Relaxed structures from a DFT study of As on O's site in LiNbO3 (R3c)

They can include metastable forms and reference structures, such as a clean host or a free molecule. Learned potentials proposed many of the starting structures, and made any amorphous part.

A periodic cell (AsLi16Nb16O47, charge +1), relaxed in r2SCAN:
80
Lattice="-5.1376 -8.8986 0 -10.2753 0 0 -5.1376 -2.9662 -9.2559" pbc="T T T"
Li -17.97 -7.422 -9.231
Li -10.309 -3.012 -9.246
Nb -12.855 -10.597 -8.611
Nb -15.394 -6.069 -8.589
Nb -17.89 -10.398 -8.548
Nb -10.226 -5.92 -8.544
Li -10.131 -8.954 -7.96
O -9.304 -10.672 -7.751
O -14.569 -4.467 -7.809
O -6.684 -3.032 -7.83
O -14.338 -7.358 -7.681
O -9.21 -7.303 -7.686
O -11.909 -6.247 -7.659
O -11.789 -2.898 -7.682
O -14.471 -10.581 -7.617
O -17.255 -8.86 -7.618
O -6.742 -6.107 -7.65
O -9.577 -4.414 -7.637
O -11.896 -9.169 -7.267
Li -12.675 -4.54 -7.007
Li -15.353 -8.903 -6.895
Li -7.7 -4.51 -6.893
Nb -4.937 -3.264 -6.391
Nb -7.721 -7.444 -6.208
Nb -10.294 -2.955 -6.206
Nb -12.819 -7.372 -6.148
As -11.402 -10.173 -5.743
O -8.352 -5.852 -5.357
O -16.092 -10.33 -5.307
O -13.884 -8.726 -5.31
O -16.296 -7.579 -5.316
O -13.565 -5.829 -5.338
O -11.284 -4.35 -5.348
O -6.082 -4.352 -5.335
O -8.643 -3.21 -5.322
O -13.684 -3.117 -5.323
O -8.634 -8.72 -5.226
O -11.219 -7.425 -5.179
Li -7.752 -10.373 -4.626
Li -10.21 -5.862 -4.593
Li -5.147 -5.943 -4.591
Li -8.125 -1.574 -4.404
Nb -15.452 -8.835 -3.901
Nb -12.808 -4.469 -3.898
Nb -7.683 -4.451 -3.922
Nb -10.263 -8.828 -3.843
O -7.023 -2.856 -3.094
O -4.182 -1.386 -3.071
O -6.837 -9.047 -2.995
O -14.704 -7.337 -3.003
O -9.502 -7.239 -3.014
O -11.842 -5.781 -2.971
O -6.694 -5.807 -3.016
O -9.345 -4.598 -3.001
O -4.227 -4.61 -3.011
O -12.134 -2.894 -3.034
O -9.322 -1.316 -2.991
O -11.913 -9.033 -2.925
Li -12.816 -7.417 -2.266
Li -7.654 -7.393 -2.336
Li -10.234 -2.953 -2.311
Li -5.143 -2.947 -2.337
Nb -10.171 -5.952 -1.588
Nb -5.109 -5.909 -1.631
Nb -7.696 -1.478 -1.595
Nb -2.532 -1.546 -1.648
O -8.692 -2.877 -0.777
O -8.428 -8.862 -0.736
O -13.485 -8.83 -0.739
O -11.221 -7.288 -0.719
O -6.112 -7.247 -0.661
O -10.952 -4.398 -0.722
O -5.812 -4.439 -0.66
O -3.566 -2.86 -0.734
O -11.181 -1.69 -0.736
O -6.033 -1.71 -0.68
O -13.766 -6.101 -0.627
O -8.552 -6.084 -0.6
Li -15.357 -8.922 -0.077
Li -7.683 -4.376 -0.029

A periodic cell (AsLi38Nb38O113, charge -1), relaxed in r2SCAN:
190
Lattice="7.7065 10.3818 4.6279 12.8441 -1.4831 -4.6279 -5.1376 11.8649 -4.6279" pbc="T T T"
O 8.427 8.89 -7.75
O 6.117 10.421 -7.838
O 8.64 11.548 -7.839
Li 5.124 8.886 -6.943
Li 10.3 8.86 -6.948
Nb 7.761 10.255 -6.34
Nb 2.52 10.361 -6.259
Nb 10.261 5.916 -6.237
Nb 10.233 14.797 -6.216
As 6.637 12.227 -5.624
O 12.186 3.011 -5.369
O 6.81 5.742 -5.366
O 4.43 7.443 -5.356
O 9.576 7.463 -5.373
O 1.557 8.999 -5.36
O 6.683 8.951 -5.392
O 11.841 9.002 -5.361
O 4.178 10.133 -5.364
O -0.888 10.183 -5.371
O 9.387 10.198 -5.366
O 12.134 11.901 -5.354
O 11.957 14.637 -5.377
O 9.615 16.401 -5.381
O 11.861 17.92 -5.366
O 9.28 4.551 -5.347
O 11.935 5.739 -5.342
O 1.88 11.901 -5.346
O 4.008 13.529 -5.324
O 9.35 13.53 -5.189
O 6.86 14.943 -5.161
Li 10.271 2.92 -4.643
Li 2.574 7.43 -4.599
Li 7.697 7.385 -4.621
Li 12.84 7.408 -4.624
Li 0.007 11.83 -4.628
Li 10.24 11.841 -4.609
Li 12.81 16.298 -4.625
Li 7.793 16.439 -4.556
Li 4.681 11.723 -4.461
Nb 10.225 -0.075 -4
Nb -2.506 13.292 -3.981
Nb 15.391 17.732 -3.961
Nb 7.736 4.398 -3.891
Nb 12.835 4.451 -3.923
Nb -0.006 8.884 -3.919
Nb 5.157 8.872 -3.948
Nb 10.268 8.883 -3.922
Nb 2.521 13.387 -3.91
Nb 12.818 13.351 -3.937
Nb 10.273 17.797 -3.922
Nb 7.735 13.43 -3.746
O 10.906 1.608 -3.289
Li 12.894 1.371 -3.076
O 3.545 3.063 -3.061
O 13.841 3.061 -3.06
O 13.529 5.985 -3.055
O 11.251 7.514 -3.05
O 3.463 8.694 -3.057
O 8.584 8.713 -3.06
O 13.719 8.716 -3.068
O 16.073 10.435 -3.073
O 5.75 10.454 -3.052
O -1.563 11.925 -3.066
O 13.821 11.976 -3.065
O 13.519 14.879 -3.053
O 11.268 16.437 -3.055
O 3.43 17.591 -3.057
O 13.725 17.605 -3.055
O 10.966 19.351 -3.075
O 8.592 -0.177 -3.047
O 5.831 1.529 -3.045
O 8.698 3.089 -2.997
O 11.197 4.221 -3.008
O 6.015 4.257 -3.047
O 3.268 5.97 -3.028
O 8.389 5.979 -3.048
O 0.989 7.525 -3.04
O 6.125 7.516 -3.049
O -1.684 8.7 -3.037
O 0.689 10.429 -3.049
O 10.941 10.432 -3.045
O 3.513 12.013 -2.999
O 8.68 11.979 -2.992
O 0.833 13.18 -3.047
O 11.167 13.16 -3.025
O 16.283 13.185 -3.038
O -1.923 14.852 -3.03
O 3.246 14.887 -3.011
O 8.478 15.044 -2.998
O 0.967 16.416 -3.039
O 16.391 16.397 -3.049
O 6.127 16.464 -2.958
O 8.605 17.678 -3.033
O 6.057 13.266 -2.863
Li 7.728 1.498 -2.266
Li 10.265 5.824 -2.276
Li 0.004 5.926 -2.297
Li 5.148 5.927 -2.303
Li 15.408 5.916 -2.304
Li 2.563 10.362 -2.329
Li 7.676 10.375 -2.328
Li 12.833 10.372 -2.322
Li -0.042 14.832 -2.295
Li 15.39 14.819 -2.28
Li 5.123 14.865 -2.252
Li 10.312 14.852 -2.281
Li 7.658 19.273 -2.327
Nb 0.012 2.958 -1.653
Nb 10.477 2.767 -1.575
Nb 5.119 2.978 -1.638
Nb 2.578 7.415 -1.611
Nb 7.708 7.396 -1.614
Nb 12.839 7.418 -1.613
Nb 17.988 7.386 -1.643
Nb -0.01 11.855 -1.61
Nb 5.126 11.874 -1.581
Nb 10.276 11.853 -1.59
Nb 15.378 11.856 -1.63
Nb 2.552 16.298 -1.618
Nb 7.725 16.325 -1.571
Nb 12.856 16.305 -1.604
Nb 5.149 20.683 -1.648
O 1.922 0.023 -0.816
O 4.15 1.569 -0.776
O 12.153 8.966 -0.756
O 17.267 8.96 -0.796
O 19.571 10.506 -0.769
O 17.064 11.652 -0.811
O 4.133 19.345 -0.755
O 1.676 20.559 -0.769
O 1.663 2.784 -0.731
O 6.751 2.81 -0.695
O 9.662 4.44 -0.717
O 4.424 4.503 -0.74
O 6.71 6.033 -0.746
O 1.58 6.055 -0.734
O 11.866 6.075 -0.713
O 4.251 7.236 -0.736
O 9.371 7.214 -0.742
O 14.521 7.241 -0.75
O 1.875 8.953 -0.744
O 7.019 8.951 -0.749
O 4.136 10.494 -0.72
O 9.296 10.48 -0.723
O 14.406 10.481 -0.749
O 1.663 11.679 -0.738
O 6.805 11.668 -0.726
O 11.962 11.694 -0.731
O 4.423 13.402 -0.686
O 9.579 13.4 -0.733
O 14.722 13.399 -0.723
O 1.566 14.935 -0.737
O 11.842 14.934 -0.743
O 6.723 14.976 -0.69
O 4.227 16.133 -0.721
O 9.405 16.169 -0.686
O 1.844 17.844 -0.748
O 7.014 17.878 -0.716
Li 7.756 4.431 -0.086
Li 2.552 4.447 0.025
Li 10.283 8.845 0.01
Li 5.137 8.892 -0.01
Li 15.387 8.88 -0.018
Li 2.543 13.34 0.013
Li 7.695 13.341 0.007
Li 12.847 13.354 0.003
Li 5.143 17.781 0.007
Nb 10.245 5.825 0.662
Nb 5.122 5.908 0.701
Nb 2.559 10.367 0.697
Nb 7.706 10.356 0.695
Nb 12.839 10.382 0.695
Nb 5.114 14.829 0.718
Nb 10.281 14.838 0.7
O 10.923 7.454 1.542
O 11.169 10.177 1.548
O 3.463 5.752 1.573
O 5.818 7.47 1.562
O 3.548 8.998 1.568
O 8.676 8.993 1.571
O 13.823 8.997 1.563
O 6.023 10.201 1.564
O 8.397 11.911 1.555
O 6.12 13.462 1.566
O 8.595 14.655 1.561
O 5.817 16.366 1.599
Li 7.703 7.39 2.291
Li 10.273 11.814 2.295
Li 5.118 11.864 2.278
Li 7.736 10.362 4.554

A periodic cell (AsLi38Nb38O113, charge +1), relaxed in r2SCAN:
190
Lattice="7.7065 10.3818 4.6279 12.8441 -1.4831 -4.6279 -5.1376 11.8649 -4.6279" pbc="T T T"
O 6.146 10.307 -7.856
O 8.494 8.881 -7.828
O 8.639 11.584 -7.736
Li 8.017 13.322 -7.125
Li 10.401 8.834 -6.996
Li 5.097 8.852 -6.927
Nb 7.877 10.071 -6.399
Nb 2.513 10.354 -6.268
Nb 10.276 5.937 -6.241
Nb 10.294 14.848 -6.216
As 6.435 12.02 -5.704
O 9.274 4.578 -5.363
O 9.576 7.484 -5.389
O 1.542 8.99 -5.366
O 6.742 8.971 -5.354
O 11.851 8.999 -5.36
O 4.157 10.064 -5.361
O -0.896 10.204 -5.351
O 9.265 13.519 -5.356
O 11.968 14.645 -5.354
O 9.597 16.401 -5.366
O 11.861 17.912 -5.361
O 12.152 3.002 -5.346
O 6.822 5.722 -5.343
O 11.934 5.745 -5.338
O 4.47 7.434 -5.345
O 9.421 10.214 -5.343
O 1.917 11.908 -5.335
O 12.153 11.91 -5.338
O 4.058 13.548 -5.329
O 6.762 14.812 -5.247
Li 10.264 3.041 -4.692
Li 2.573 7.406 -4.618
Li 7.714 7.37 -4.581
Li 12.848 7.409 -4.614
Li 0.007 11.841 -4.613
Li 10.228 11.891 -4.639
Li 12.809 16.29 -4.605
Li 7.724 16.387 -4.595
Li 4.551 11.684 -4.461
Nb 10.272 -0.185 -3.99
Nb 15.38 17.675 -4.005
Nb 7.728 4.425 -3.906
Nb 12.858 4.443 -3.932
Nb 0.016 8.889 -3.92
Nb 5.135 8.864 -3.922
Nb 10.283 8.889 -3.913
Nb -2.521 13.319 -3.94
Nb 12.845 13.322 -3.901
Nb 2.502 13.402 -3.91
Nb 7.686 13.431 -3.856
Nb 10.263 17.788 -3.914
O 8.76 3.049 -3.072
O 3.558 3.074 -3.055
O 13.882 3.105 -3.069
O 11.168 4.164 -3.062
O 11.266 7.515 -3.056
O -1.675 8.687 -3.05
O 8.596 8.709 -3.057
O 5.759 10.477 -3.096
O -1.552 11.95 -3.052
O 8.659 11.985 -3.089
O 8.428 15.011 -3.063
O 0.987 16.424 -3.052
O 16.4 16.396 -3.065
O 10.957 19.346 -3.075
O 8.643 -0.203 -3.024
O 5.837 1.533 -3.042
O 6.045 4.256 -3.038
O 3.255 5.971 -3.036
O 8.406 5.969 -3.038
O 13.509 5.976 -3.041
O 0.996 7.524 -3.036
O 6.137 7.519 -3.042
O 3.464 8.701 -3.03
O 13.735 8.711 -3.047
O 0.689 10.434 -3.035
O 10.957 10.427 -3.036
O 16.112 10.428 -3.009
O 3.489 12.04 -2.986
O 13.849 11.985 -3.016
O 0.84 13.195 -3.033
O 11.154 13.167 -3.047
O 16.319 13.157 -3.002
O -1.9 14.873 -3.032
O 3.253 14.918 -3.029
O 13.536 14.874 -3.041
O 11.277 16.441 -3.039
O 6.109 16.47 -3.008
O 3.452 17.63 -3.034
O 13.757 17.606 -3.042
O 8.594 17.667 -3.036
O 6.053 13.248 -2.907
O 11.2 1.179 -2.631
Li 7.747 1.476 -2.298
Li 0.003 5.926 -2.306
Li 5.145 5.925 -2.309
Li 10.287 5.926 -2.307
Li 15.399 5.935 -2.305
Li 2.572 10.381 -2.285
Li 7.681 10.381 -2.34
Li 12.854 10.381 -2.303
Li -0.03 14.843 -2.28
Li 10.281 14.845 -2.302
Li 15.415 14.802 -2.279
Li 5.134 14.866 -2.264
Li 7.686 19.283 -2.299
Nb 17.997 7.347 -1.657
Nb 0.02 2.963 -1.607
Nb 5.119 2.963 -1.628
Nb 2.566 7.413 -1.6
Nb 7.711 7.416 -1.601
Nb 12.838 7.42 -1.603
Nb 15.46 11.847 -1.569
Nb -0.002 11.857 -1.59
Nb 5.132 11.891 -1.588
Nb 10.262 11.868 -1.621
Nb 2.577 16.274 -1.615
Nb 7.713 16.322 -1.596
Nb 12.86 16.279 -1.601
Nb 5.143 20.741 -1.611
Nb 10.267 3.029 -1.549
O 1.9 0.054 -0.772
O 4.155 1.577 -0.751
O 17.284 8.943 -0.756
O 1.843 17.845 -0.751
O 4.151 19.355 -0.776
O 1.685 20.551 -0.786
O 1.68 2.785 -0.723
O 6.777 2.812 -0.707
O 4.437 4.504 -0.738
O 9.548 4.554 -0.726
O 1.558 6.04 -0.736
O 6.713 6.049 -0.739
O 11.831 6.058 -0.738
O 4.244 7.23 -0.735
O 14.517 7.232 -0.745
O 9.379 7.262 -0.723
O 1.883 8.948 -0.721
O 7.01 8.959 -0.744
O 12.159 8.968 -0.743
O 4.131 10.509 -0.728
O 9.269 10.508 -0.749
O 14.433 10.495 -0.723
O 19.56 10.513 -0.715
O 1.669 11.69 -0.706
O 6.802 11.678 -0.724
O 11.937 11.689 -0.733
O 4.435 13.41 -0.686
O 9.571 13.404 -0.743
O 14.749 13.383 -0.71
O 1.577 14.94 -0.72
O 11.848 14.927 -0.734
O 6.713 14.97 -0.707
O 4.23 16.136 -0.707
O 9.39 16.143 -0.712
O 7.021 17.868 -0.725
O 17.125 11.691 -0.644
Li 2.556 4.447 0.015
Li 7.69 4.482 0.015
Li 5.129 8.902 -0.016
Li 10.276 8.914 0.002
Li 15.384 8.87 -0.012
Li 7.698 13.345 0.012
Li 12.853 13.341 0.002
Li 5.165 17.788 0.008
Li 2.567 13.345 0.052
Nb 5.131 5.906 0.688
Nb 10.269 5.954 0.725
Nb 2.573 10.384 0.715
Nb 7.705 10.374 0.7
Nb 12.832 10.395 0.698
Nb 5.144 14.823 0.73
Nb 10.268 14.832 0.704
O 3.47 5.767 1.585
O 5.828 7.472 1.557
O 10.979 7.499 1.565
O 3.558 9.004 1.57
O 8.703 9.018 1.565
O 13.826 9.013 1.571
O 6.032 10.204 1.579
O 11.168 10.203 1.569
O 8.385 11.916 1.587
O 6.135 13.458 1.592
O 8.596 14.644 1.591
O 5.828 16.363 1.606
Li 7.715 7.42 2.277
Li 10.271 11.844 2.308
Li 5.165 11.853 2.302
Li 7.729 10.349 4.538

A periodic cell (AsLi38Nb38O113, charge +3), relaxed in r2SCAN:
190
Lattice="7.7065 10.3818 4.6279 12.8441 -1.4831 -4.6279 -5.1376 11.8649 -4.6279" pbc="T T T"
O 8.49 8.896 -7.806
O 8.626 11.624 -7.721
O 6.034 10.531 -7.579
Li 7.917 13.369 -7.163
Li 10.448 8.824 -6.988
Li 5.09 8.866 -6.939
Nb 8.009 10.135 -6.411
Nb 2.51 10.384 -6.257
Nb 10.276 5.962 -6.24
As 6.032 11.78 -6.221
Nb 10.252 14.833 -6.246
O 9.267 4.601 -5.37
O 4.501 7.487 -5.365
O 9.582 7.521 -5.395
O 1.54 9.005 -5.372
O 9.194 13.438 -5.412
O 11.934 14.641 -5.355
O 11.849 17.908 -5.368
O 12.147 3.002 -5.343
O 6.83 5.754 -5.343
O 11.936 5.752 -5.336
O 11.875 9.002 -5.349
O 6.772 9.153 -5.346
O 4.153 10.135 -5.333
O -0.895 10.212 -5.344
O 9.504 10.267 -5.323
O 1.883 11.933 -5.349
O 12.157 11.928 -5.337
O 4.061 13.549 -5.341
O 6.777 14.543 -5.34
O 9.574 16.343 -5.339
Li 10.272 3.094 -4.704
Li 2.589 7.424 -4.62
Li 7.719 7.426 -4.584
Li 12.862 7.415 -4.615
Li -0.002 11.853 -4.611
Li 10.274 11.907 -4.604
Li 12.804 16.299 -4.622
Li 7.684 16.354 -4.63
Nb 10.066 -0.02 -4.257
Li 4.726 11.8 -4.317
Nb 15.378 17.679 -4.012
Nb 7.721 4.461 -3.921
Nb 12.858 4.466 -3.944
Nb 0.033 8.916 -3.906
Nb 5.141 8.887 -3.921
Nb 10.308 8.893 -3.893
Nb -2.504 13.331 -3.949
Nb 2.494 13.388 -3.908
Nb 12.813 13.381 -3.942
Nb 7.763 13.466 -3.87
Nb 10.268 17.793 -3.908
O 8.602 -0.171 -3.061
O 3.559 3.09 -3.052
O 8.754 3.056 -3.084
O 13.886 3.107 -3.08
O 6.161 7.543 -3.063
O -1.664 8.692 -3.052
O 5.771 10.483 -3.08
O 8.682 11.984 -3.099
O 6.047 13.132 -3.104
O 11.158 13.186 -3.051
O 16.306 13.17 -3.055
O 13.539 14.894 -3.05
O 6.157 16.429 -3.053
O 16.405 16.417 -3.061
O 10.941 19.348 -3.062
O 5.829 1.551 -3.047
O 11.183 4.184 -3.049
O 6.047 4.271 -3.043
O 3.261 5.992 -3.038
O 8.41 5.976 -3.031
O 13.524 5.981 -3.039
O 1.005 7.542 -3.036
O 11.283 7.509 -3.042
O 3.479 8.713 -3.027
O 8.618 8.713 -3.049
O 13.744 8.715 -3.028
O 10.972 10.434 -3.017
O 16.111 10.44 -3.026
O 0.695 10.456 -3.028
O -1.56 11.964 -3.045
O 3.48 12.043 -2.982
O 13.824 11.985 -3.042
O 0.836 13.205 -3.031
O -1.893 14.876 -3.032
O 3.247 14.917 -3.036
O 8.461 14.915 -2.996
O 0.986 16.437 -3.049
O 11.29 16.445 -3.043
O 3.471 17.618 -3.047
O 8.596 17.616 -3.032
O 13.759 17.637 -3.04
O 11.106 1.266 -2.851
Li 7.694 10.387 -2.352
Li 7.708 1.494 -2.297
Li 0.006 5.938 -2.313
Li 5.152 5.949 -2.324
Li 10.296 5.931 -2.299
Li 15.398 5.941 -2.303
Li 2.583 10.392 -2.28
Li 12.823 10.361 -2.305
Li -0.023 14.847 -2.289
Li 5.153 14.815 -2.329
Li 15.436 14.83 -2.297
Li 7.706 19.292 -2.306
Li 10.326 14.857 -2.245
Nb 15.308 11.889 -1.687
Nb 0.001 2.964 -1.608
Nb 5.128 2.972 -1.636
Nb 10.227 3.011 -1.604
Nb 2.576 7.421 -1.599
Nb 7.718 7.424 -1.595
Nb 12.839 7.415 -1.6
Nb 0.008 11.87 -1.574
Nb 5.155 11.878 -1.586
Nb 10.264 11.872 -1.611
Nb 2.596 16.279 -1.628
Nb 12.863 16.306 -1.601
Nb 7.694 16.367 -1.562
Nb 5.147 20.758 -1.601
O 1.9 0.064 -0.759
O 17.244 8.92 -0.757
O 1.849 17.865 -0.767
O 4.133 19.383 -0.773
O 4.149 1.596 -0.745
O 1.658 2.782 -0.715
O 6.782 2.822 -0.721
O 4.433 4.512 -0.732
O 9.592 4.525 -0.721
O 11.839 6.043 -0.739
O 1.562 6.051 -0.738
O 6.712 6.062 -0.733
O 4.247 7.238 -0.719
O 9.389 7.24 -0.714
O 14.519 7.2 -0.738
O 1.898 8.962 -0.719
O 7.022 8.968 -0.744
O 12.174 8.963 -0.731
O 4.153 10.522 -0.72
O 9.275 10.514 -0.738
O 14.441 10.513 -0.73
O 19.532 10.481 -0.738
O 1.678 11.701 -0.702
O 6.819 11.703 -0.72
O 11.948 11.695 -0.735
O 17.097 11.777 -0.727
O 4.474 13.437 -0.748
O 9.594 13.415 -0.735
O 14.731 13.409 -0.737
O 1.576 14.964 -0.724
O 6.72 14.963 -0.732
O 11.856 14.963 -0.728
O 4.243 16.162 -0.717
O 9.382 16.157 -0.709
O 6.996 17.88 -0.712
O 1.657 20.615 -0.721
Li 2.537 4.444 -0.002
Li 7.702 4.483 0.011
Li 15.316 8.832 -0.003
Li 5.139 8.907 -0.033
Li 10.279 8.908 0.003
Li 2.594 13.36 -0.031
Li 7.712 13.358 0.02
Li 12.832 13.362 0.01
Li 5.149 17.82 0.023
Nb 5.114 5.882 0.674
Nb 10.295 5.952 0.73
Nb 2.57 10.381 0.719
Nb 7.72 10.375 0.704
Nb 12.822 10.406 0.701
Nb 5.149 14.846 0.712
Nb 10.266 14.847 0.715
O 3.469 5.751 1.615
O 5.835 7.461 1.576
O 10.987 7.487 1.584
O 3.563 9.012 1.579
O 8.709 9.017 1.572
O 13.829 9.025 1.563
O 6.033 10.187 1.574
O 11.166 10.208 1.578
O 8.382 11.917 1.591
O 6.135 13.473 1.576
O 8.596 14.647 1.602
O 5.824 16.373 1.606
Li 5.171 11.854 2.071
Li 7.752 7.401 2.257
Li 10.264 11.859 2.305
Nb 5.179 8.781 2.936
Li 7.748 10.399 4.514

A periodic cell (AsLi38Nb38O113, atomic moments summing to 0.6 μB), relaxed in r2SCAN:
190
Lattice="7.7065 10.3818 4.6279 12.8441 -1.4831 -4.6279 -5.1376 11.8649 -4.6279" pbc="T T T"
O 8.499 8.888 -7.837
O 6.138 10.395 -7.82
O 8.638 11.583 -7.768
Li 10.384 8.836 -6.96
Li 5.112 8.89 -6.947
Nb 7.866 10.089 -6.374
Nb 2.526 10.37 -6.265
Nb 10.271 5.923 -6.234
Nb 10.243 14.818 -6.205
As 6.654 12.021 -5.537
O 6.819 5.752 -5.366
O 4.453 7.457 -5.35
O 9.588 7.475 -5.376
O 6.739 8.936 -5.373
O 1.558 9.009 -5.36
O 11.87 9.001 -5.351
O 4.187 10.118 -5.369
O -0.89 10.21 -5.358
O 9.458 10.181 -5.372
O 11.961 14.649 -5.369
O 9.599 16.412 -5.373
O 11.859 17.93 -5.361
O 12.174 3.006 -5.325
O 9.285 4.567 -5.347
O 11.949 5.749 -5.347
O 1.905 11.918 -5.334
O 12.146 11.914 -5.341
O 4.053 13.55 -5.337
O 9.34 13.54 -5.201
O 6.778 14.807 -5.217
Li 10.274 2.947 -4.588
Li 2.577 7.431 -4.606
Li 7.721 7.373 -4.593
Li 12.853 7.416 -4.613
Li 0.009 11.851 -4.619
Li 10.236 11.863 -4.609
Li 12.804 16.304 -4.631
Li 7.739 16.388 -4.579
Li 4.598 11.773 -4.528
Nb 15.389 17.7 -4.002
Nb 10.265 -0.073 -3.942
Nb 7.714 4.438 -3.907
Nb 12.841 4.476 -3.915
Nb 0.012 8.9 -3.919
Nb 5.142 8.887 -3.929
Nb 10.291 8.895 -3.904
Nb -2.513 13.32 -3.942
Nb 2.503 13.409 -3.912
Nb 12.827 13.354 -3.92
Nb 10.264 17.803 -3.921
Nb 7.744 13.436 -3.756
Li 12.896 1.432 -3.111
O 10.956 1.53 -3.071
O 8.604 8.73 -3.053
O 13.733 8.727 -3.051
O 5.771 10.477 -3.072
O -1.55 11.95 -3.053
O 13.528 14.896 -3.054
O 0.989 16.436 -3.051
O 16.403 16.408 -3.06
O 3.453 17.628 -3.052
O 13.752 17.624 -3.052
O 10.96 19.356 -3.069
O 8.601 -0.182 -3.034
O 5.833 1.546 -3.035
O 3.55 3.084 -3.049
O 8.697 3.098 -3.038
O 13.845 3.096 -3.045
O 6.017 4.278 -3.043
O 11.172 4.263 -3.03
O 3.266 5.989 -3.029
O 8.39 6 -3.048
O 13.538 6 -3.042
O 1.002 7.539 -3.037
O 6.131 7.541 -3.037
O 11.272 7.518 -3.049
O -1.667 8.698 -3.044
O 3.47 8.716 -3.039
O 0.694 10.448 -3.043
O 10.96 10.439 -3.028
O 16.089 10.449 -3.044
O 3.515 12.049 -3.009
O 8.69 11.985 -2.999
O 13.835 11.998 -3.047
O 0.841 13.208 -3.035
O 11.169 13.177 -3.02
O 16.301 13.188 -3.026
O -1.912 14.879 -3.02
O 3.257 14.922 -3.034
O 8.468 15.062 -3.032
O 6.125 16.476 -3.005
O 11.277 16.453 -3.047
O 8.597 17.692 -3.035
O 6.071 13.277 -2.866
Li 7.735 1.504 -2.287
Li 0.008 5.946 -2.296
Li 5.146 5.946 -2.295
Li 10.271 5.928 -2.294
Li 15.417 5.934 -2.296
Li 2.574 10.393 -2.303
Li 7.689 10.385 -2.324
Li 12.854 10.392 -2.307
Li 15.399 14.824 -2.284
Li -0.038 14.863 -2.283
Li 5.134 14.881 -2.263
Li 10.305 14.867 -2.286
Li 7.683 19.295 -2.302
Nb 0.011 2.974 -1.636
Nb 5.116 2.992 -1.626
Nb 10.324 2.974 -1.561
Nb 2.57 7.424 -1.597
Nb 7.71 7.418 -1.604
Nb 12.847 7.433 -1.601
Nb 17.984 7.406 -1.627
Nb -0.001 11.864 -1.591
Nb 5.136 11.897 -1.588
Nb 10.281 11.873 -1.584
Nb 15.415 11.869 -1.599
Nb 2.57 16.29 -1.626
Nb 7.723 16.343 -1.585
Nb 12.855 16.311 -1.608
Nb 5.145 20.74 -1.62
O 1.909 0.056 -0.784
O 4.146 1.595 -0.754
O 17.285 8.974 -0.772
O 1.849 17.854 -0.759
O 4.154 19.354 -0.782
O 1.686 20.567 -0.778
O 1.655 2.8 -0.695
O 6.773 2.823 -0.705
O 4.433 4.518 -0.731
O 9.583 4.537 -0.746
O 1.573 6.061 -0.725
O 6.714 6.061 -0.739
O 11.854 6.07 -0.727
O 4.25 7.247 -0.731
O 9.384 7.258 -0.735
O 14.526 7.257 -0.74
O 1.882 8.964 -0.729
O 7.023 8.972 -0.741
O 12.159 8.975 -0.741
O 4.137 10.517 -0.728
O 9.296 10.507 -0.718
O 14.417 10.502 -0.732
O 19.576 10.53 -0.724
O 1.677 11.7 -0.727
O 6.807 11.686 -0.718
O 11.963 11.705 -0.72
O 17.085 11.679 -0.737
O 4.431 13.419 -0.69
O 9.581 13.42 -0.728
O 14.727 13.413 -0.722
O 1.578 14.952 -0.734
O 6.725 14.991 -0.701
O 11.848 14.952 -0.734
O 4.235 16.147 -0.721
O 9.399 16.172 -0.696
O 7.02 17.892 -0.726
Li 2.557 4.463 0.033
Li 7.709 4.484 -0.008
Li 5.137 8.911 -0.004
Li 10.283 8.902 0.01
Li 15.406 8.9 -0.009
Li 2.556 13.355 0.035
Li 7.699 13.358 0.011
Li 12.851 13.364 0.007
Li 5.162 17.798 0.007
Nb 5.123 5.936 0.711
Nb 10.271 5.933 0.703
Nb 2.572 10.389 0.708
Nb 7.706 10.381 0.704
Nb 12.844 10.401 0.705
Nb 5.128 14.838 0.721
Nb 10.277 14.852 0.708
O 3.468 5.771 1.586
O 5.823 7.489 1.565
O 10.965 7.492 1.554
O 3.56 9.018 1.572
O 8.698 9.02 1.571
O 13.825 9.014 1.576
O 6.031 10.22 1.578
O 11.174 10.203 1.567
O 8.4 11.93 1.576
O 6.127 13.471 1.58
O 8.597 14.673 1.583
O 5.828 16.372 1.6
Li 7.706 7.424 2.279
Li 10.277 11.843 2.312
Li 5.13 11.874 2.317
Li 7.729 10.366 4.558
